Relaxed structures: In3Ga2P2Sb3

In In3Ga2P2Sb3, every Ga atom was replaced by B or Al. Each began in the structure of In3Ga2P2Sb3, and the atoms and the lattice relaxed within its symmetry.

In3B2P2Sb3 (R3m), unstable to distortion according to a learned potential, relaxed in PBEsol:
{"group": "R3m", "cell": {"a": 3.999, "c": 52.087}, "sites": [["B", "3a", 0, 0, 0.2044], ["B", "3a", 0, 0, 0.3994], ["In", "3a", 0, 0, 0.595], ["In", "3a", 0, 0, 0.7998], ["In", "3a", 0, 0, 0.995], ["P", "3a", 0, 0, 0.5464], ["P", "3a", 0, 0, 0.9474], ["Sb", "3a", 0, 0, 0.1608], ["Sb", "3a", 0, 0, 0.356], ["Sb", "3a", 0, 0, 0.7458]]}

In3B2P2Sb3 (R3m), unstable to distortion according to a learned potential, relaxed in HSE06:
{"group": "R3m", "cell": {"a": 4.058, "c": 51.599}, "sites": [["B", "3a", 0, 0, 0.2035], ["B", "3a", 0, 0, 0.3993], ["In", "3a", 0, 0, 0.5958], ["In", "3a", 0, 0, 0.8003], ["In", "3a", 0, 0, 0.9959], ["P", "3a", 0, 0, 0.5466], ["P", "3a", 0, 0, 0.9476], ["Sb", "3a", 0, 0, 0.1597], ["Sb", "3a", 0, 0, 0.3554], ["Sb", "3a", 0, 0, 0.7459]]}

In3Al2P2Sb3 (R3m), relaxed in HSE06:
{"group": "R3m", "cell": {"a": 4.326, "c": 53.396}, "sites": [["Al", "3a", 0, 0, 0.6013], ["Al", "3a", 0, 0, 0.7944], ["In", "3a", 0, 0, 0.0055], ["In", "3a", 0, 0, 0.1985], ["In", "3a", 0, 0, 0.4012], ["P", "3a", 0, 0, 0.0532], ["P", "3a", 0, 0, 0.4495], ["Sb", "3a", 0, 0, 0.2512], ["Sb", "3a", 0, 0, 0.651], ["Sb", "3a", 0, 0, 0.8441]]}

In3Al2P2Sb3 (R3m), held on the lattice of In3Ga2P2Sb3, relaxed in r2SCAN:
{"group": "R3m", "cell": {"a": 4.331, "c": 53.405}, "sites": [["Al", "3a", 0, 0, 0.6013], ["Al", "3a", 0, 0, 0.7943], ["In", "3a", 0, 0, 0.0056], ["In", "3a", 0, 0, 0.1985], ["In", "3a", 0, 0, 0.4012], ["P", "3a", 0, 0, 0.0532], ["P", "3a", 0, 0, 0.4495], ["Sb", "3a", 0, 0, 0.2512], ["Sb", "3a", 0, 0, 0.651], ["Sb", "3a", 0, 0, 0.844]]}

In3Al2P2Sb3 (R3m), held on the lattice of In3Ga2P2Sb3, relaxed in PBEsol:
{"group": "R3m", "cell": {"a": 4.31, "c": 53.163}, "sites": [["Al", "3a", 0, 0, 0.2061], ["Al", "3a", 0, 0, 0.3987], ["In", "3a", 0, 0, 0.5987], ["In", "3a", 0, 0, 0.8015], ["In", "3a", 0, 0, 0.9941], ["P", "3a", 0, 0, 0.5503], ["P", "3a", 0, 0, 0.9465], ["Sb", "3a", 0, 0, 0.1562], ["Sb", "3a", 0, 0, 0.3489], ["Sb", "3a", 0, 0, 0.7489]]}

In3Al2P2Sb3 (R3m), held on the lattice of In3Ga2P2Sb3, relaxed in HSE06:
{"group": "R3m", "cell": {"a": 4.329, "c": 53.382}, "sites": [["Al", "3a", 0, 0, 0.6013], ["Al", "3a", 0, 0, 0.7944], ["In", "3a", 0, 0, 0.0055], ["In", "3a", 0, 0, 0.1985], ["In", "3a", 0, 0, 0.4012], ["P", "3a", 0, 0, 0.0532], ["P", "3a", 0, 0, 0.4495], ["Sb", "3a", 0, 0, 0.2512], ["Sb", "3a", 0, 0, 0.651], ["Sb", "3a", 0, 0, 0.8441]]}
